Relaxed structures: CsRbV2N4

A uniaxial stress strained CsRbV2N4 along [110]. Positive strain is tensile. The atoms and the rest of the lattice relaxed, so that the only stress is the imposed one.

CsRbV2N4 (F-43m), relaxed in AM05 (VASP):
{"group": "F-43m", "cell": {"a": 8.292}, "sites": [["Cs", "4c", 0.25, 0.25, 0.25], ["N", "16e", 0.1251, 0.1251, 0.6251], ["Rb", "4a", 0, 0, 0], ["V", "4b", 0, 0, 0.5], ["V", "4d", 0.25, 0.25, 0.75]]}

CsRbV2N4 (F-43m), relaxed in LDA (SIESTA):
{"group": "F-43m", "cell": {"a": 8.209}, "sites": [["Cs", "4d", 0.25, 0.25, 0.75], ["N", "16e", 0.1251, 0.1251, 0.3749], ["Rb", "4a", 0, 0, 0], ["V", "4b", 0, 0, 0.5], ["V", "4c", 0.25, 0.25, 0.25]]}

CsRbV2N4 (F-43m), -2% uniaxial strain along [110], relaxed in HSE06 (our DFT code):
{"group": "Imm2", "cell": {"a": 5.708, "b": 5.831, "c": 8.332}, "sites": [["Cs", "2b", 0, 0.5, 0.2507], ["N", "4c", 0.25, 0, 0.3746], ["N", "4d", 0, 0.2504, 0.6246], ["Rb", "2a", 0, 0, 0.0016], ["V", "2a", 0, 0, 0.501], ["V", "2b", 0, 0.5, 0.7483]]}

CsRbV2N4 (F-43m), -2% uniaxial strain along [110], relaxed in PBEsol (our DFT code):
{"group": "Imm2", "cell": {"a": 5.718, "b": 5.841, "c": 8.354}, "sites": [["Cs", "2b", 0, 0.5, 0.7493], ["N", "4c", 0.25, 0, 0.6255], ["N", "4d", 0, 0.2505, 0.3755], ["Rb", "2a", 0, 0, 0.9981], ["V", "2a", 0, 0, 0.4989], ["V", "2b", 0, 0.5, 0.2518]]}

CsRbV2N4 (F-43m), -2% uniaxial strain along [110], relaxed in r2SCAN (our DFT code):
{"group": "Imm2", "cell": {"a": 5.736, "b": 5.859, "c": 8.374}, "sites": [["Cs", "2b", 0, 0.5, 0.7493], ["N", "4c", 0.25, 0.5, 0.1254], ["N", "4d", 0, 0.2505, 0.3755], ["Rb", "2a", 0, 0, 0.9983], ["V", "2a", 0, 0, 0.499], ["V", "2b", 0, 0.5, 0.2517]]}

CsRbV2N4 (F-43m), -2% uniaxial strain along [110], relaxed in AM05 (VASP):
{"group": "Imm2", "cell": {"a": 5.746, "b": 5.869, "c": 8.395}, "sites": [["Cs", "2b", 0, 0.5, 0.7492], ["N", "4c", 0.25, 0, 0.6255], ["N", "4d", 0, 0.2505, 0.3755], ["Rb", "2a", 0, 0, 0.998], ["V", "2a", 0, 0, 0.4989], ["V", "2b", 0, 0.5, 0.2518]]}

CsRbV2N4 (F-43m), -2% uniaxial strain along [110], relaxed in LDA (SIESTA):
{"group": "Imm2", "cell": {"a": 5.689, "b": 5.81, "c": 8.314}, "sites": [["Cs", "2b", 0, 0.5, 0.7493], ["N", "4c", 0.25, 0, 0.6255], ["N", "4d", 0, 0.2504, 0.3754], ["Rb", "2a", 0, 0, 0.9984], ["V", "2a", 0, 0, 0.4988], ["V", "2b", 0, 0.5, 0.2518]]}

CsRbV2N4 (F-43m), -1% uniaxial strain along [110], relaxed in HSE06 (our DFT code):
{"group": "Imm2", "cell": {"a": 5.766, "b": 5.828, "c": 8.284}, "sites": [["Cs", "2b", 0, 0.5, 0.2503], ["N", "4c", 0.2499, 0.5, 0.8748], ["N", "4d", 0, 0.2503, 0.6248], ["Rb", "2a", 0, 0, 0.0008], ["V", "2a", 0, 0, 0.5005], ["V", "2b", 0, 0.5, 0.7492]]}

CsRbV2N4 (F-43m), -1% uniaxial strain along [110], relaxed in r2SCAN (our DFT code):
{"group": "Imm2", "cell": {"a": 5.794, "b": 5.856, "c": 8.325}, "sites": [["Cs", "2b", 0, 0.5, 0.2503], ["N", "4c", 0.2499, 0.5, 0.8748], ["N", "4d", 0, 0.2503, 0.6248], ["Rb", "2a", 0, 0, 0.0009], ["V", "2a", 0, 0, 0.5005], ["V", "2b", 0, 0.5, 0.7492]]}

CsRbV2N4 (F-43m), -1% uniaxial strain along [110], relaxed in LDA (SIESTA):
{"group": "Imm2", "cell": {"a": 5.747, "b": 5.809, "c": 8.259}, "sites": [["Cs", "2b", 0, 0.5, 0.7495], ["N", "4c", 0.25, 0.5, 0.1254], ["N", "4d", 0, 0.2503, 0.3753], ["Rb", "2a", 0, 0, 0.9986], ["V", "2a", 0, 0, 0.4994], ["V", "2b", 0, 0.5, 0.251]]}

CsRbV2N4 (F-43m), +1% uniaxial strain along [110], relaxed in HSE06 (our DFT code):
{"group": "Imm2", "cell": {"a": 5.82, "b": 5.882, "c": 8.19}, "sites": [["Cs", "2b", 0, 0.5, 0.2502], ["N", "4c", 0.25, 0, 0.3747], ["N", "4d", 0, 0.2502, 0.6249], ["Rb", "2a", 0, 0, 0.0008], ["V", "2a", 0, 0, 0.5005], ["V", "2b", 0, 0.5, 0.7492]]}

CsRbV2N4 (F-43m), +1% uniaxial strain along [110], relaxed in PBEsol (our DFT code):
{"group": "Imm2", "cell": {"a": 5.831, "b": 5.893, "c": 8.202}, "sites": [["Cs", "2b", 0, 0.5, 0.2502], ["N", "4c", 0.25, 0, 0.3747], ["N", "4d", 0, 0.2503, 0.6249], ["Rb", "2a", 0, 0, 0.001], ["V", "2a", 0, 0, 0.5006], ["V", "2b", 0, 0.5, 0.7491]]}

CsRbV2N4 (F-43m), +1% uniaxial strain along [110], relaxed in r2SCAN (our DFT code):
{"group": "Imm2", "cell": {"a": 5.849, "b": 5.911, "c": 8.23}, "sites": [["Cs", "2b", 0, 0.5, 0.2502], ["N", "4c", 0.25, 0, 0.3747], ["N", "4d", 0, 0.2502, 0.6249], ["Rb", "2a", 0, 0, 0.0009], ["V", "2a", 0, 0, 0.5005], ["V", "2b", 0, 0.5, 0.7491]]}

CsRbV2N4 (F-43m), +1% uniaxial strain along [110], relaxed in AM05 (VASP):
{"group": "Imm2", "cell": {"a": 5.86, "b": 5.922, "c": 8.243}, "sites": [["Cs", "2b", 0, 0.5, 0.2502], ["N", "4c", 0.25, 0, 0.3747], ["N", "4d", 0, 0.2502, 0.6249], ["Rb", "2a", 0, 0, 0.0011], ["V", "2a", 0, 0, 0.5006], ["V", "2b", 0, 0.5, 0.7491]]}

CsRbV2N4 (F-43m), +1% uniaxial strain along [110], relaxed in LDA (SIESTA):
{"group": "Imm2", "cell": {"a": 5.8, "b": 5.863, "c": 8.16}, "sites": [["Cs", "2b", 0, 0.5, 0.2503], ["N", "4c", 0.25, 0, 0.3746], ["N", "4d", 0, 0.2503, 0.6248], ["Rb", "2a", 0, 0, 0.0013], ["V", "2a", 0, 0, 0.5006], ["V", "2b", 0, 0.5, 0.749]]}

CsRbV2N4 (F-43m), +2% uniaxial strain along [110], relaxed in HSE06 (our DFT code):
{"group": "Imm2", "cell": {"a": 5.817, "b": 5.941, "c": 8.145}, "sites": [["Cs", "2b", 0, 0.5, 0.2503], ["N", "4c", 0.2498, 0, 0.3745], ["N", "4d", 0, 0.2504, 0.6248], ["Rb", "2a", 0, 0, 0.0017], ["V", "2a", 0, 0, 0.5011], ["V", "2b", 0, 0.5, 0.7483]]}

CsRbV2N4 (F-43m), +2% uniaxial strain along [110], relaxed in PBEsol (our DFT code):
{"group": "Imm2", "cell": {"a": 5.828, "b": 5.951, "c": 8.154}, "sites": [["Cs", "2b", 0, 0.5, 0.2503], ["N", "4c", 0.2498, 0, 0.3744], ["N", "4d", 0, 0.2503, 0.6247], ["Rb", "2a", 0, 0, 0.002], ["V", "2a", 0, 0, 0.5012], ["V", "2b", 0, 0.5, 0.7482]]}

CsRbV2N4 (F-43m), +2% uniaxial strain along [110], relaxed in r2SCAN (our DFT code):
{"group": "Imm2", "cell": {"a": 5.846, "b": 5.97, "c": 8.185}, "sites": [["Cs", "2b", 0, 0.5, 0.2503], ["N", "4c", 0.2498, 0, 0.3745], ["N", "4d", 0, 0.2503, 0.6248], ["Rb", "2a", 0, 0, 0.0018], ["V", "2a", 0, 0, 0.5011], ["V", "2b", 0, 0.5, 0.7483]]}

CsRbV2N4 (F-43m), +2% uniaxial strain along [110], relaxed in AM05 (VASP):
{"group": "Imm2", "cell": {"a": 5.857, "b": 5.981, "c": 8.195}, "sites": [["Cs", "2b", 0, 0.5, 0.2503], ["N", "4c", 0.2498, 0, 0.3744], ["N", "4d", 0, 0.2503, 0.6247], ["Rb", "2a", 0, 0, 0.0021], ["V", "2a", 0, 0, 0.5012], ["V", "2b", 0, 0.5, 0.7482]]}

CsRbV2N4 (F-43m), +2% uniaxial strain along [110], relaxed in LDA (SIESTA):
{"group": "Imm2", "cell": {"a": 5.797, "b": 5.921, "c": 8.109}, "sites": [["Cs", "2b", 0, 0.5, 0.2503], ["N", "4c", 0.2498, 0, 0.3744], ["N", "4d", 0, 0.2504, 0.6246], ["Rb", "2a", 0, 0, 0.0022], ["V", "2a", 0, 0, 0.5013], ["V", "2b", 0, 0.5, 0.7481]]}

CsRbV2N4 (F-43m), +2% uniaxial strain along [110], other dimensions held, relaxed in HSE06 (our DFT code):
{"group": "Imm2", "cell": {"a": 5.824, "b": 5.941, "c": 8.237}, "sites": [["Cs", "2b", 0, 0.5, 0.2504], ["N", "4c", 0.2498, 0, 0.3746], ["N", "4d", 0, 0.2504, 0.6247], ["Rb", "2a", 0, 0, 0.0017], ["V", "2a", 0, 0, 0.5009], ["V", "2b", 0, 0.5, 0.7484]]}

CsRbV2N4 (F-43m), +2% uniaxial strain along [110], other dimensions held, relaxed in PBEsol (our DFT code):
{"group": "Imm2", "cell": {"a": 5.835, "b": 5.951, "c": 8.251}, "sites": [["Cs", "2b", 0, 0.5, 0.2504], ["N", "4c", 0.2499, 0, 0.3745], ["N", "4d", 0, 0.2504, 0.6247], ["Rb", "2a", 0, 0, 0.0019], ["V", "2a", 0, 0, 0.501], ["V", "2b", 0, 0.5, 0.7483]]}

CsRbV2N4 (F-43m), +2% uniaxial strain along [110], other dimensions held, relaxed in r2SCAN (our DFT code):
{"group": "Imm2", "cell": {"a": 5.853, "b": 5.97, "c": 8.277}, "sites": [["Cs", "2b", 0, 0.5, 0.2504], ["N", "4c", 0.2499, 0, 0.3745], ["N", "4d", 0, 0.2504, 0.6247], ["Rb", "2a", 0, 0, 0.0018], ["V", "2a", 0, 0, 0.5009], ["V", "2b", 0, 0.5, 0.7484]]}

CsRbV2N4 (F-43m), +2% uniaxial strain along [110], other dimensions held, relaxed in AM05 (VASP):
{"group": "Imm2", "cell": {"a": 5.864, "b": 5.981, "c": 8.292}, "sites": [["Cs", "2b", 0, 0.5, 0.2504], ["N", "4c", 0.2499, 0, 0.3744], ["N", "4d", 0, 0.2504, 0.6246], ["Rb", "2a", 0, 0, 0.0022], ["V", "2a", 0, 0, 0.501], ["V", "2b", 0, 0.5, 0.7483]]}

CsRbV2N4 (F-43m), +2% uniaxial strain along [110], other dimensions held, relaxed in LDA (SIESTA):
{"group": "Imm2", "cell": {"a": 5.805, "b": 5.921, "c": 8.209}, "sites": [["Cs", "2b", 0, 0.5, 0.2505], ["N", "4c", 0.2498, 0, 0.3744], ["N", "4d", 0, 0.2504, 0.6245], ["Rb", "2a", 0, 0, 0.0025], ["V", "2a", 0, 0, 0.5011], ["V", "2b", 0, 0.5, 0.7482]]}
